HfNbSi (Ima2)

This crystal was built from HfWSi (Ima2; itself made from Ta2Si by substitution) by replacing W by Nb.

Method
Structure relaxed by r2SCAN in our DFT code. Relaxed separately: PBEsol (our DFT code).

Computing times, on virtual CPUs of a shared AMD EPYC server
Method | k-points | One run
r2SCAN (our DFT code) | 9×9×9 | 87 s on 1 CPU
PBEsol (our DFT code) | 9×9×9 | 68 s on 1 CPU
OFR2 (VASP) | 9×9×9 | not given
revTPSS (VASP) | 9×9×9 | not given
HSE06 (our DFT code) | 7×7×7 | 1.8 min on 4 CPUs
HISS (our DFT code) | 7×7×7 | 1.8 min on 4 CPUs
PBEsol+DMFT (w2dynamics) | 8×8×8 | not given
One run is the wall time to compute the 6-atom cell from scratch, at fixed geometry with those k-points, plus any analysis of its bands, orbitals and charges, which differs between methods. DMFT's k-points and times are for primitive cells, which can have fewer atoms, and one run covers its bands and all the iterations of its loop.

The plasma energy is the unscreened one, from the bands' slopes on the Fermi surface, which was sampled on a fine grid of its own, and not on the k-mesh. It is not the plasmon's energy, which is shifted by transitions between bands. Among metals that have been measured, Drude fits to optical data mostly come within 10% of such values for simple and noble metals. They are up to about 40% lower for transition metals and their compounds, and lower still for strongly correlated ones. The mean over directions is a root mean square. Spin-orbit coupling can matter with Hf: in tests on metals with 5d elements, it lowered the plasma energy by 5% typically and 17% at most. The resistivity is only the part that phonons cause in a perfect, ordered crystal, by the Boltzmann equation with harmonic phonons and no thermal expansion. In tests, half of 74 compounds measured 1.1 to 2 times r2SCAN's value, or 1.2 to 2.1 times PBEsol's, in part from their defects. A quarter measured more, carbides often several times as much, and a few about a third less than was computed. Spin-orbit coupling is left out, and can matter with Hf: in tests with Ta, W, Re, Ir and Pt, leaving it out put the resistivity 4 to 36% low. The mean over directions is the inverse of the mean conductivity, and is near a polycrystal's value.

Structure
data_HfNbSi
_symmetry_space_group_name_H-M 'Ima2'
_symmetry_Int_Tables_number 46
_cell_length_a 5.156
_cell_length_b 6.359
_cell_length_c 6.335
_cell_angle_alpha 90
_cell_angle_beta 90
_cell_angle_gamma 90
loop_
_atom_site_label
_atom_site_fract_x
_atom_site_fract_y
_atom_site_fract_z
Si1 0 0 0.254
Hf1 0.25 0.3437 0.4074
Nb1 0.25 0.6642 0.0886

Properties
Method | Formation energy (eV/atom) | Volume per atom (Å³) | Resistivity from phonons at 300 K (mean over directions), in μΩ cm | Drude plasma energy (mean over directions), in eV
r2SCAN | −0.719 | 17.31 | 30.1 | 3.83
PBEsol | −0.723 | 16.98 | 28.8 | 3.79

It has no band gap in r2SCAN, and the states at the Fermi level are mainly Nb d and Hf d. It has none in HSE06 or HISS either. Dynamical mean-field theory (PBEsol+DMFT in w2dynamics; U = 3 eV and J = 0.48 eV on Nb d) describes the paramagnet at 600 K. Such results depend on U and J. The paramagnet is a Fermi liquid. It has a mass enhancement of 1.1 and no large unscreened d moment.

Stability
At 0 K, r2SCAN finds no imaginary vibration in a supercell of 48 atoms.